Relaxed structures: Cr2Ag2SbS6

In Cr2Ag2SbS6, one Cr atom in 6 was replaced by V, Mn or Nb. All runs used one cell of 33 atoms, in which the atoms and the lattice relaxed.

Cr2Ag2SbS6 (C2/m), spin-polarized, relaxed in HISS:
{"group": "C2/m", "cell": {"a": 6.272, "b": 10.856, "c": 7.615, "beta": 105.76}, "sites": [["Ag", "4g", 0, 0.1747, 0], ["Cr", "4h", 0, 0.339, 0.5], ["S", "4i", 0.0911, 0.5, 0.3205], ["S", "8j", 0.1195, 0.178, 0.3223], ["Sb", "2c", 0, 0, 0.5]]}

V substituting for Cr in Cr2Ag2SbS6 (C2/m), 1 in 6, spin-polarized, relaxed in r2SCAN:
33
Lattice="1.1629 -5.4145 7.3204 1.1629 5.4145 7.3204 -9.4894 5.4145 -0.2593" pbc="T T T"
S -6.326 5.409 2.103
S -2.967 3.453 2.253
V -7.326 3.778 3.444
Cr -7.326 7.122 3.444
Cr -4.169 1.746 3.539
Sb -1.042 -0.001 3.608
S -8.514 1.951 4.71
S -8.502 8.857 4.703
S -5.137 0.005 4.837
S -5.324 3.487 4.812
S -8.327 5.409 4.785
S -2.197 -1.961 4.894
S -2.188 1.964 4.89
Ag -2 -1.926 7.234
Ag -2 1.933 7.234
Ag -5.1 3.512 7.154
Ag -5.154 7.284 7.153
Ag 1.154 -3.545 7.315
Ag 1.1 3.512 7.313
S -4.988 3.442 9.505
S -2.055 5.415 9.549
S -4.976 7.366 9.499
S 1.137 0.005 9.63
S -1.812 1.964 9.578
S 1.349 -3.479 9.66
S 1.324 3.487 9.656
Sb -6.163 5.419 10.764
Cr 0.176 -1.742 10.928
Sb -2.959 -0.001 10.86
Cr 0.169 1.746 10.929
Cr -3.014 3.673 10.861
S -4.187 1.935 12.128
S -0.782 0.001 12.239

V substituting for Cr in Cr2Ag2SbS6 (C2/m), 1 in 6, spin-polarized, relaxed in PBEsol:
33
Lattice="1.0792 -5.3275 7.204 1.0792 5.3275 7.204 -9.4142 5.3275 -0.1586" pbc="T T T"
S -6.322 5.329 2.105
S -6.13 1.961 2.226
S -2.963 3.355 2.255
Cr -4.189 1.72 3.537
V -7.306 3.791 3.47
Cr -7.306 6.945 3.47
Sb -1.102 0.004 3.568
S -8.481 1.961 4.714
S -8.467 8.666 4.705
S -5.102 0.004 4.825
S -2.228 1.975 4.839
S -5.344 3.425 4.791
S -8.289 5.329 4.835
Ag -5.145 3.44 7.112
Ag -5.177 7.176 7.11
Ag 1.059 -3.479 7.192
Ag -2.059 -1.944 7.151
Ag -2.059 1.94 7.151
Ag 1.027 3.44 7.19
S -5.065 3.338 9.438
S -2.211 5.33 9.432
S 1.239 -3.417 9.51
S 0.984 0.004 9.477
S -1.89 1.975 9.463
S 1.226 3.425 9.511
Sb -3.016 0.004 10.734
Cr -3.114 3.612 10.743
Sb -6.226 5.333 10.674
Cr 0.075 -1.715 10.764
Cr 0.071 1.72 10.765
S -4.278 1.91 11.997
S -1.155 3.355 12.047
S -0.827 0.002 12.075

V substituting for Cr in Cr2Ag2SbS6 (C2/m), 1 in 6, spin-polarized, relaxed in HSE06:
33
Lattice="1.0557 -5.4345 7.3432 1.0557 5.4345 7.3432 -9.4762 5.4345 -0.1232" pbc="T T T"
S -6.385 5.444 2.246
S -3.051 3.486 2.321
Sb -1.068 -0.004 3.643
Cr -4.205 1.751 3.616
V -7.369 3.733 3.569
Sb -4.194 5.43 3.618
Cr -7.369 7.176 3.569
S -8.517 8.917 4.847
S -2.211 -1.948 4.94
S -5.171 0.004 4.918
S -8.536 1.942 4.856
S -2.199 1.949 4.937
S -5.33 3.497 4.909
S -8.353 5.444 4.892
Ag 1.051 -3.559 7.342
Ag -2.103 -1.908 7.302
Ag -2.103 1.91 7.302
Ag -5.206 3.532 7.269
Ag 1 3.532 7.335
Ag -5.257 7.31 7.262
S -5.165 3.483 9.634
S -5.146 7.377 9.624
S 1.157 -3.496 9.705
S 0.965 0.004 9.686
S -2.007 1.949 9.667
S 1.124 3.497 9.695
S -2.207 5.434 9.651
Sb -6.313 5.44 10.912
Cr 0.011 -1.749 10.989
Cr -0.001 1.751 10.989
Cr -3.161 3.685 10.959
S -4.308 1.939 12.243
S -0.943 0 12.296

Mn substituting for Cr in Cr2Ag2SbS6 (C2/m), 1 in 6, spin-polarized, relaxed in r2SCAN:
33
Lattice="1.4824 -5.4069 7.3413 1.4824 5.4069 7.3413 -9.4666 5.4069 -0.6759" pbc="T T T"
S -5.896 1.99 1.906
S -6.12 5.405 1.869
S -2.765 3.458 2.107
Mn -7.148 3.711 3.107
Cr -7.148 7.158 3.107
Cr -3.969 1.738 3.359
Sb -3.986 5.372 3.394
Sb -0.842 -0.035 3.496
S -8.399 1.99 4.308
S -8.176 5.405 4.346
S -8.398 8.875 4.293
S -5.021 0.004 4.608
S -5.119 3.428 4.655
S -2.027 1.927 4.771
Ag -4.511 3.499 6.921
Ag -4.819 7.317 6.917
Ag -1.673 -1.897 7.116
Ag -1.673 1.935 7.116
Ag 1.472 -3.497 7.315
Ag 1.164 3.499 7.31
S -4.415 3.468 9.263
S -1.506 5.395 9.411
S -1.319 1.927 9.461
S 1.885 -3.47 9.646
S 1.675 0.004 9.624
S 1.773 3.428 9.577
Sb -5.665 5.441 10.449
Cr -2.52 3.661 10.702
Cr 0.656 -1.746 10.871
Cr 0.623 1.738 10.873
S -3.749 1.937 11.927
S -0.581 3.458 12.125
S -0.358 -0.012 12.162

Mn substituting for Cr in Cr2Ag2SbS6 (C2/m), 1 in 6, spin-polarized, relaxed in PBEsol:
33
Lattice="1.2453 -5.3441 7.2251 1.2453 5.3441 7.2251 -9.3725 5.3441 -0.3785" pbc="T T T"
S -6.242 5.345 2.035
S -5.964 1.997 2.082
S -2.865 3.38 2.185
Mn -7.188 3.683 3.297
Cr -7.188 7.072 3.297
Cr -4.037 1.706 3.443
Sb -0.94 -0.032 3.51
Sb -4.063 5.312 3.463
S -8.412 1.997 4.512
S -8.406 8.747 4.502
S -8.134 5.345 4.559
S -5.009 0.004 4.711
S -5.182 3.36 4.73
S -2.106 1.943 4.774
Ag -4.696 3.44 6.998
Ag -4.953 7.231 6.991
Ag -1.879 -1.946 7.099
Ag -1.879 2.013 7.099
Ag 1.195 -3.457 7.207
Ag 0.938 3.44 7.2
S -4.724 3.403 9.318
S -1.652 1.943 9.424
S -1.886 5.325 9.376
S 1.51 -3.406 9.517
S 1.252 0.004 9.487
S 1.424 3.36 9.468
Sb -5.942 5.383 10.522
Cr 0.313 -1.72 10.746
Cr -2.826 3.624 10.677
Cr 0.28 1.706 10.755
S -4.022 1.938 11.906
S -0.626 -0.019 12.047
S -0.893 3.38 12.013

Mn substituting for Cr in Cr2Ag2SbS6 (C2/m), 1 in 6, spin-polarized, relaxed in HISS:
33
Lattice="1.2485 -5.4115 7.3733 1.2485 5.4115 7.3733 -9.4672 5.4115 -0.3771" pbc="T T T"
S -6.065 1.962 2.131
S -6.263 5.413 2.127
S -2.933 3.484 2.241
Mn -7.265 3.698 3.372
Cr -7.265 7.173 3.372
Cr -4.08 1.745 3.525
Sb -0.973 -0.036 3.554
Sb -4.09 5.376 3.568
S -8.465 1.962 4.614
S -8.267 5.413 4.618
S -8.451 8.907 4.597
S -5.121 0.004 4.786
S -2.13 -1.928 4.881
S -2.087 1.904 4.875
S -5.152 3.453 4.852
Ag -8.201 1.919 6.973
Ag -5.08 7.33 7.145
Ag -1.907 -1.881 7.248
Ag -1.907 1.878 7.248
Ag -4.842 3.519 7.173
Ag 1.028 3.519 7.322
S -4.831 3.496 9.521
S -1.728 1.904 9.621
S 1.337 3.453 9.643
S -1.878 5.403 9.592
S 1.477 -3.493 9.714
S 1.307 0.004 9.709
Sb -6.017 5.446 10.746
Cr -2.871 3.658 10.893
Cr 0.305 -1.754 10.975
Cr 0.265 1.745 10.971
S -4.043 1.919 12.154
S -0.688 -0.009 12.277

Mn substituting for Cr in Cr2Ag2SbS6 (C2/m), 1 in 6, spin-polarized, relaxed in HSE06:
33
Lattice="1.1809 -5.4265 7.3696 1.1809 5.4265 7.3696 -9.4972 5.4265 -0.2835" pbc="T T T"
S -6.123 1.98 2.197
S -6.341 5.43 2.187
S -2.982 3.481 2.275
Mn -7.324 3.717 3.449
Cr -7.324 7.19 3.449
Sb -1.01 -0.035 3.571
Cr -4.129 1.745 3.567
Sb -4.14 5.392 3.609
S -8.525 1.98 4.701
S -8.307 5.43 4.71
S -8.509 8.92 4.685
S -5.144 0.003 4.843
S -2.169 -1.945 4.906
S -2.127 1.921 4.898
S -5.207 3.448 4.903
Ag -8.307 1.927 7.064
Ag -4.931 3.517 7.231
Ag -5.16 7.353 7.203
Ag -1.985 -1.893 7.275
Ag -1.985 1.901 7.275
Ag 0.962 3.517 7.319
S 1.238 3.448 9.647
S -4.957 3.494 9.582
S -2.019 5.416 9.619
S 1.371 -3.49 9.714
S 1.174 0.003 9.708
S -1.842 1.921 9.652
Sb -6.143 5.462 10.818
Cr -2.987 3.672 10.934
Cr 0.199 -1.754 10.986
Cr 0.159 1.745 10.983
S -4.16 1.936 12.205
S -0.77 -0.01 12.301

Nb substituting for Cr in Cr2Ag2SbS6 (C2/m), 1 in 6, spin-polarized, relaxed in r2SCAN:
33
Lattice="1.109 -5.4514 7.3303 1.109 5.4514 7.3303 -9.6036 5.4514 -0.1745" pbc="T T T"
S -6.464 5.469 2.115
S -3.017 3.448 2.275
Nb -7.448 3.88 3.52
Cr -7.448 7.196 3.52
Sb -1.192 0.029 3.636
Cr -4.262 1.754 3.578
S -8.663 1.918 4.815
S -8.62 8.908 4.786
S -5.225 0.007 4.882
S -2.268 2.007 4.931
S -5.409 3.5 4.872
S -8.433 5.469 4.924
Ag -5.258 3.501 7.227
Ag -5.252 7.364 7.205
Ag 1.068 -3.539 7.339
Ag -2.092 -2.001 7.272
Ag -2.092 1.931 7.272
Ag 1.074 3.501 7.318
S -1.916 2.007 9.614
S -5.168 3.457 9.584
S -2.209 5.454 9.583
S -5.125 7.37 9.555
S 1.256 -3.487 9.679
S 1.041 0.007 9.663
S 1.224 3.5 9.673
Cr 0.09 -1.758 10.949
Sb -2.993 0.029 10.908
Cr -3.165 3.694 10.925
Sb -6.34 5.439 10.85
Cr 0.078 1.754 10.967
S -4.331 1.965 12.196
S -0.867 0.003 12.292
S -1.167 3.448 12.27

Nb substituting for Cr in Cr2Ag2SbS6 (C2/m), 1 in 6, spin-polarized, relaxed in PBEsol:
33
Lattice="1.0841 -5.363 7.2245 1.0841 5.363 7.2245 -9.4986 5.363 -0.1552" pbc="T T T"
S -2.978 3.354 2.251
Cr -4.223 1.725 3.546
Nb -7.373 3.846 3.483
Cr -7.373 7.034 3.483
Sb -1.18 0.028 3.595
S -8.551 8.727 4.715
S -5.15 0.007 4.829
S -8.599 1.915 4.755
S -5.35 3.442 4.823
S -2.26 2.016 4.863
S -8.373 5.411 4.897
Ag -5.124 3.464 7.145
Ag -5.132 7.205 7.112
Ag 0.967 -3.521 7.233
Ag -2.082 -2.059 7.173
Ag -2.082 1.996 7.173
Ag 0.959 3.464 7.2
S -5.29 0.048 9.293
S -5.064 7.278 9.436
S 1.233 -3.432 9.539
S 0.986 0.007 9.516
S -1.904 2.016 9.483
S -5.112 3.364 9.475
S 1.185 3.442 9.523
S -2.24 5.365 9.452
Sb -6.289 5.351 10.707
Cr 0.073 -1.727 10.786
Sb -2.984 0.028 10.75
Cr 0.059 1.725 10.799
Cr -3.153 3.636 10.784
S -4.313 1.931 12.031
S -0.84 0.002 12.118
S -1.186 3.354 12.094

Nb substituting for Cr in Cr2Ag2SbS6 (C2/m), 1 in 6, spin-polarized, relaxed in HISS:
33
Lattice="1.0576 -5.4538 7.3423 1.0576 5.4538 7.3423 -9.5725 5.4538 -0.1122" pbc="T T T"
S -6.479 5.463 2.207
S -3.052 3.472 2.311
Cr -4.264 1.762 3.612
Nb -7.448 3.836 3.578
Cr -7.448 7.217 3.578
Sb -1.192 0.024 3.658
S -5.249 0.008 4.907
S -8.637 1.898 4.879
S -2.257 1.98 4.947
S -5.39 3.511 4.903
S -8.418 5.463 4.948
S -8.592 8.945 4.856
S -2.272 -1.981 4.957
Ag -2.133 -1.967 7.305
Ag -2.133 1.893 7.305
Ag -5.305 3.528 7.272
Ag 1.039 3.528 7.338
Ag -5.305 7.362 7.255
Ag 1.039 -3.546 7.354
S -5.247 3.492 9.642
S -5.202 7.352 9.619
S 1.157 -3.497 9.71
S 0.983 0.008 9.703
S -2.009 1.98 9.662
S 1.124 3.511 9.707
S -2.247 5.457 9.654
Sb -6.391 5.438 10.92
Cr 0.014 -1.764 10.982
Sb -3.074 0.024 10.952
Cr -0.003 1.762 10.998
Cr -3.222 3.69 10.97
S -4.366 1.956 12.242
S -0.962 0.003 12.298

Nb substituting for Cr in Cr2Ag2SbS6 (C2/m), 1 in 6, spin-polarized, relaxed in HSE06:
33
Lattice="1.0193 -5.4637 7.3457 1.0193 5.4637 7.3457 -9.6219 5.4637 -0.0545" pbc="T T T"
S -6.561 5.467 2.222
S -3.081 3.459 2.33
Cr -4.319 1.762 3.641
Nb -7.509 3.894 3.627
Cr -7.509 7.225 3.627
Sb -1.251 0.028 3.669
S -5.279 0.007 4.945
S -8.696 1.919 4.934
S -5.461 3.506 4.943
S -8.656 8.941 4.911
S -2.314 -2.005 4.98
S -2.305 2.003 4.97
S -8.456 5.467 5.033
Ag -2.188 -1.985 7.328
Ag -2.188 1.901 7.328
Ag -5.4 3.512 7.317
Ag -5.381 7.389 7.3
Ag -8.598 8.976 7.284
Ag 1.005 -3.539 7.355
S 1.103 -3.494 9.713
S 0.903 0.007 9.711
S -2.071 2.003 9.685
S -5.342 3.477 9.689
S 1.085 3.506 9.712
S -2.358 5.467 9.669
S -5.302 7.383 9.666
Cr -0.046 -1.767 10.995
Sb -3.125 0.028 10.986
Cr -0.057 1.762 11.014
Cr -3.311 3.696 11.006
Sb -6.489 5.454 10.973
S -0.999 0.003 12.332
S -4.46 1.969 12.287
